ZrRu2N3 (P4/mmm)

ZrRu2N3 was modelled from ZrTi2N3 (P4/mmm; itself made from TiN by substitution) by replacing Ti by Ru.

Method
r2SCAN: meta-GGA DFT (our DFT code), gave the structure
HSE06: hybrid DFT (our DFT code), at the r2SCAN geometry
PBEsol: plane-wave DFT (our DFT code), relaxed for itself
PET-OMat-S: machine-learned potential, relaxed for itself

Computing times, on virtual CPUs of a shared AMD EPYC server
Method | k-points | One run
r2SCAN (our DFT code) | 11×11×3 | 86 s on 1 CPU
r2SCAN (GPAW) | 11×11×3 | not given
PBEsol (our DFT code) | 11×11×3 | 59 s on 1 CPU
r2SCAN+SOC (VASP) | 11×11×3 | not given
r2SCAN+rVV10 (our DFT code) | 11×11×3 | 52 s on 1 CPU
HSE06 (our DFT code) | 10×10×3 | 68 s on 12 CPUs
PET-OMat-S | n/a | 1.4 s on 1 CPU
PBEsol+DMFT (w2dynamics) | 12×12×4 | not given
One run is the wall time to compute the 12-atom cell from scratch, at fixed geometry with those k-points, plus any analysis of its bands, orbitals and charges, which differs between methods. DMFT's k-points and times are for primitive cells, which can have fewer atoms, and one run covers its bands and all the iterations of its loop.

A machine-learned potential finds that this structure, once disturbed, distorts and gains at least 124 meV per atom. r2SCAN tends to overstate a metal's moments. HSE06 tends to make a metal's bands too wide and its moments too large, so a GGA is often nearer to measurement. The density of states is a broadened average over interpolated bands, and can be 20% or more from the value at the Fermi level itself. The spins were started parallel, and another order may lie lower.

Structure
The crystal is tetragonal (P4/mmm). Its primitive cell in POSCAR format:
ZrRu2N3
1.0
3.1287 0 0
0 3.1287 0
0 0 13.0726
N Ru Zr
6 4 2
Direct
0 0 0.8315
0.5 0.5 0
0 0 0.1685
0.5 0.5 0.342
0 0 0.5
0.5 0.5 0.658
0 0 0.6615
0 0 0
0 0 0.3385
0.5 0.5 0.5
0.5 0.5 0.8322
0.5 0.5 0.1678

Properties
Property | r2SCAN | HSE06 | PBEsol | PET-OMat-S
Formation energy (eV/atom) | −0.228 | n/a | −0.189 | −0.147
Spin moment per atom (μB) | 0.31 | 0.23 | 0.08 | n/a
Volume per atom (Å³) | 10.66 | n/a | 10.37 | 10.65
Density of states within 0.4 eV of E_F (states/eV per atom) | 0.62 | 0.28 | 0.90 | n/a
Highest phonon at Γ (cm⁻¹) | n/a | n/a | 549 | 538

It has no band gap in r2SCAN, and the states at the Fermi level are mainly Ru d. It has none in HSE06 either. Dynamical mean-field theory (PBEsol+DMFT in w2dynamics; U = 4.8 eV and J = 0.62 eV on Ru d; a static U of 6 eV on N p) describes the paramagnet at 600 K. Such results depend on U and J, and some true Mott insulators stay metals. The paramagnet is a Fermi liquid. It has a mass enhancement of 1.4 and no large unscreened d moment. These are doubtful, since the loop parted the Ru sites' d counts by 0.5 electrons, which may be an artefact of its fixed density.

Stability
At 0 K, PBEsol finds it unstable, with imaginary vibration at the zone centre (down to 453i cm⁻¹).